Relaxed structures: Si3GeN4SeO

Biaxial strain was applied to Si3GeN4SeO in the (100) plane. Positive strain is tensile. Indices refer to the conventional cell of the ordered crystal (P1). The atoms and the rest of the lattice relaxed, so that the only stress is the imposed one.

Si3GeN4SeO (P1), relaxed in r2SCAN:
10
Lattice="0.072 -0.0522 4.8877 2.7484 -4.8 -0.0046 5.5556 0.0003 -0.0024" pbc="T T T"
N 4.821 -4.671 0.589
N 4.375 -1.606 0.582
Se 7.286 -3.133 0.898
Ge 3.955 -3.246 1.374
Si 3.578 -0.3 1.355
N 3.369 -0.713 3.022
N 4.529 -3.229 3.123
O 0.56 -0.876 3.407
Si 4.684 -1.616 3.766
Si 1.937 -0.042 3.777

Si3GeN4SeO (P1), -1.5% biaxial strain in the (100) plane, relaxed in r2SCAN:
10
Lattice="0.0755 -0.0523 4.9131 2.7048 -4.7281 -0.0011 5.4702 0.0019 0.0028" pbc="T T T"
N 4.732 -4.62 0.597
N 4.333 -1.578 0.588
Se 7.15 -3.04 0.913
Ge 3.886 -3.2 1.394
Si 3.532 -0.286 1.369
N 3.333 -0.693 3.037
N 4.444 -3.187 3.144
O 0.568 -0.888 3.404
Si 4.616 -1.598 3.795
Si 1.915 -0.047 3.805

Si3GeN4SeO (P1), -1.5% biaxial strain in the (100) plane, relaxed in PBEsol:
10
Lattice="0.078 -0.0558 4.9193 2.7085 -4.7276 0.0035 5.4751 0.0003 0.0055" pbc="T T T"
N 4.731 -4.632 0.609
N 4.353 -1.578 0.598
Se 7.139 -3.015 0.913
Ge 3.877 -3.203 1.402
Si 3.543 -0.278 1.374
N 3.345 -0.697 3.045
N 4.446 -3.196 3.154
O 0.577 -0.9 3.393
Si 4.627 -1.605 3.805
Si 1.921 -0.056 3.813

Si3GeN4SeO (P1), -0.75% biaxial strain in the (100) plane, relaxed in r2SCAN:
10
Lattice="0.072 -0.0531 4.9017 2.7254 -4.7641 -0.003 5.5118 0.0019 -0.0017" pbc="T T T"
N 4.775 -4.645 0.591
N 4.35 -1.592 0.583
Se 7.215 -3.089 0.907
Ge 3.92 -3.223 1.384
Si 3.553 -0.294 1.363
N 3.35 -0.704 3.029
N 4.486 -3.208 3.132
O 0.561 -0.88 3.406
Si 4.649 -1.607 3.78
Si 1.924 -0.044 3.791

Si3GeN4SeO (P1), -0.75% biaxial strain in the (100) plane, relaxed in PBEsol:
10
Lattice="0.0757 -0.0554 4.906 2.7291 -4.7636 0.0012 5.5168 0.0003 0.0024" pbc="T T T"
N 4.773 -4.657 0.604
N 4.373 -1.591 0.596
Se 7.205 -3.061 0.907
Ge 3.91 -3.226 1.39
Si 3.565 -0.284 1.367
N 3.361 -0.709 3.037
N 4.49 -3.215 3.141
O 0.571 -0.892 3.393
Si 4.66 -1.614 3.79
Si 1.932 -0.052 3.797

Si3GeN4SeO (P1), +0.75% biaxial strain in the (100) plane, relaxed in r2SCAN:
10
Lattice="0.0709 -0.052 4.8747 2.7666 -4.8361 -0.0062 5.5952 0.0019 -0.0043" pbc="T T T"
N 4.861 -4.695 0.586
N 4.392 -1.619 0.58
Se 7.348 -3.177 0.891
Si 3.6 -0.304 1.348
Ge 3.986 -3.267 1.365
N 3.388 -0.719 3.014
N 4.564 -3.249 3.114
O 0.558 -0.875 3.407
Si 4.713 -4.875 3.757
Si 4.716 -1.624 3.751

Si3GeN4SeO (P1), +0.75% biaxial strain in the (100) plane, relaxed in PBEsol:
10
Lattice="0.0722 -0.0557 4.8795 2.7704 -4.8356 -0.0019 5.6001 0.0003 -0.0028" pbc="T T T"
N 4.861 -4.705 0.597
N 4.411 -1.618 0.589
Se 7.339 -3.155 0.888
Ge 3.978 -3.27 1.371
Si 3.61 -0.297 1.353
N 3.397 -0.725 3.022
N 4.568 -3.257 3.122
O 0.566 -0.886 3.396
Si 4.726 -1.631 3.759
Si 1.952 -0.047 3.769

Si3GeN4SeO (P1), +1.5% biaxial strain in the (100) plane, relaxed in r2SCAN:
10
Lattice="0.0729 -0.0508 4.8624 2.7871 -4.8721 -0.0071 5.6368 0.0019 -0.0026" pbc="T T T"
N 4.905 -4.721 0.586
N 4.416 -1.632 0.582
Se 7.416 -3.224 0.877
Si 3.625 -0.308 1.343
Ge 4.018 -3.29 1.358
N 3.408 -0.726 3.01
N 4.604 -3.268 3.108
O 0.558 -0.872 3.409
Si 4.746 -4.907 3.746
Si 4.751 -1.631 3.741

Si3GeN4SeO (P1), +1.5% biaxial strain in the (100) plane, other dimensions held, relaxed in r2SCAN:
10
Lattice="0.0716 -0.0555 4.8876 2.7872 -4.8721 -0.0031 5.6368 0.0019 -0.0041" pbc="T T T"
N 4.909 -4.718 0.587
N 4.408 -1.634 0.579
Se 7.419 -3.228 0.891
Ge 4.023 -3.291 1.369
Si 3.622 -0.312 1.351
N 3.408 -0.727 3.022
N 4.601 -3.272 3.123
O 0.557 -0.874 3.434
Si 4.746 -4.908 3.769
Si 4.748 -1.635 3.762

Si3GeN4SeO (P1), +1.5% biaxial strain in the (100) plane, other dimensions held, relaxed in PBEsol:
10
Lattice="0.075 -0.0567 4.8934 2.791 -4.8716 -0.0001 5.6418 0.0003 -0.0003" pbc="T T T"
N 4.909 -4.726 0.598
N 4.425 -1.634 0.589
Se 7.413 -3.21 0.886
Ge 4.016 -3.294 1.377
Si 3.632 -0.306 1.357
N 3.418 -0.731 3.031
N 4.607 -3.277 3.132
O 0.565 -0.881 3.426
Si 4.757 -4.913 3.78
Si 4.758 -1.639 3.771
